Computed properties of AuPd2Al4 (Cmmm)

This crystal was built from IrPd2Al4 (Cmmm) by replacing Ir by Au.

How was it computed?
The geometry is from r2SCAN (500 eV cutoff) under symmetry constraints. Values from PBEsol and the machine-learned potential PET-OMat-S follow a separate relaxation.

Computing times, on virtual CPUs of a shared AMD EPYC server
Method | k-points | One run
r2SCAN | 8×8×9 | 54 s on 1 CPU
PBEsol | 8×8×9 | 28 s on 1 CPU
r2SCAN+SOC | 8×8×9 | 57 s on 2 CPUs
HSE06 | 7×7×7 | 48 s on 4 CPUs
PET-OMat-S | n/a | under 1 s on 1 CPU
One run is the wall time to compute the 7-atom cell from scratch, at fixed geometry with those k-points, plus any analysis of its bands, orbitals and charges, which differs between methods.

The resistivity is only the part that phonons cause in a perfect, ordered crystal, by the Boltzmann equation with harmonic phonons and no thermal expansion. In tests, half of 74 compounds measured 1.1 to 2 times r2SCAN's value, or 1.2 to 2.1 times PBEsol's, in part from their defects. A quarter measured more, carbides often several times as much, and a few about a third less than was computed. Spin-orbit coupling is left out, and can matter with Au: in tests with Ta, W, Re, Ir and Pt, leaving it out put the resistivity 4 to 36% low. The mean over directions is the inverse of the mean conductivity, and is near a polycrystal's value.

Where are the atoms?
The crystal is orthorhombic (Cmmm). Its primitive cell in extended XYZ format, in Å:
7
Lattice="3.102 -4.2625 0 3.102 4.2625 0 0 0 4.2063" pbc="T T T"
Al 1.551 2.131 0
Al 1.551 -2.131 0
Al 1.737 0 2.103
Al 4.467 0 2.103
Pd 3.102 -2.154 2.103
Pd 3.102 2.154 2.103
Au 0 0 0

What does the calculation predict?
Method | Formation energy (eV/atom) | Volume per atom (Å³) | Resistivity from phonons at 300 K (mean over directions), in μΩ cm | Bulk modulus (GPa)
r2SCAN | −0.646 | 15.89 | 12.8 | n/a
PBEsol | −0.642 | 15.75 | 13.0 | 141
PET-OMat-S | −0.616 | 16.27 | n/a | 130

It has no band gap in r2SCAN. It has none in HSE06 either.

What is known of its stability?
At 0 K, r2SCAN finds no imaginary vibration in a supercell of 84 atoms.